Relaxed structures: Cd3ZnS4

In Cd3ZnS4, every S atom was replaced by Se or Te. Each began in the structure of Cd3ZnS4, and the atoms and the lattice relaxed within its symmetry.

Cd3ZnS4 (P-43m), relaxed in SCAN (GPAW):
{"group": "P-43m", "cell": {"a": 5.729}, "sites": [["Cd", "3c", 0, 0.5, 0.5], ["S", "4e", 0.2363, 0.2363, 0.2363], ["Zn", "1a", 0, 0, 0]]}

Cd3ZnS4 (P-43m), relaxed in MS-PBEl (VASP):
{"group": "P-43m", "cell": {"a": 5.806}, "sites": [["Cd", "3c", 0, 0.5, 0.5], ["S", "4e", 0.2367, 0.2367, 0.2367], ["Zn", "1a", 0, 0, 0]]}

Cd3ZnSe4 (P-43m), relaxed in MS-PBEl (VASP):
{"group": "P-43m", "cell": {"a": 6.063}, "sites": [["Cd", "3c", 0, 0.5, 0.5], ["Se", "4e", 0.2379, 0.2379, 0.2379], ["Zn", "1a", 0, 0, 0]]}

Cd3ZnTe4 (P-43m), relaxed in SCAN (GPAW):
{"group": "P-43m", "cell": {"a": 6.397}, "sites": [["Cd", "3c", 0, 0.5, 0.5], ["Te", "4e", 0.2394, 0.2394, 0.2394], ["Zn", "1a", 0, 0, 0]]}

Cd3ZnTe4 (P-43m), relaxed in MS-PBEl (VASP):
{"group": "P-43m", "cell": {"a": 6.464}, "sites": [["Cd", "3c", 0, 0.5, 0.5], ["Te", "4e", 0.2396, 0.2396, 0.2396], ["Zn", "1a", 0, 0, 0]]}

Cd3ZnSe4 (P-43m), held on the lattice of Cd3ZnS4, relaxed in PBEsol (VASP):
{"group": "P-43m", "cell": {"a": 5.711}, "sites": [["Cd", "3c", 0, 0.5, 0.5], ["Se", "4e", 0.2371, 0.2371, 0.2371], ["Zn", "1a", 0, 0, 0]]}

Cd3ZnSe4 (P-43m), held on the lattice of Cd3ZnS4, relaxed in MS-PBEl (VASP):
{"group": "P-43m", "cell": {"a": 5.806}, "sites": [["Cd", "3c", 0, 0.5, 0.5], ["Se", "4e", 0.2373, 0.2373, 0.2373], ["Zn", "1a", 0, 0, 0]]}
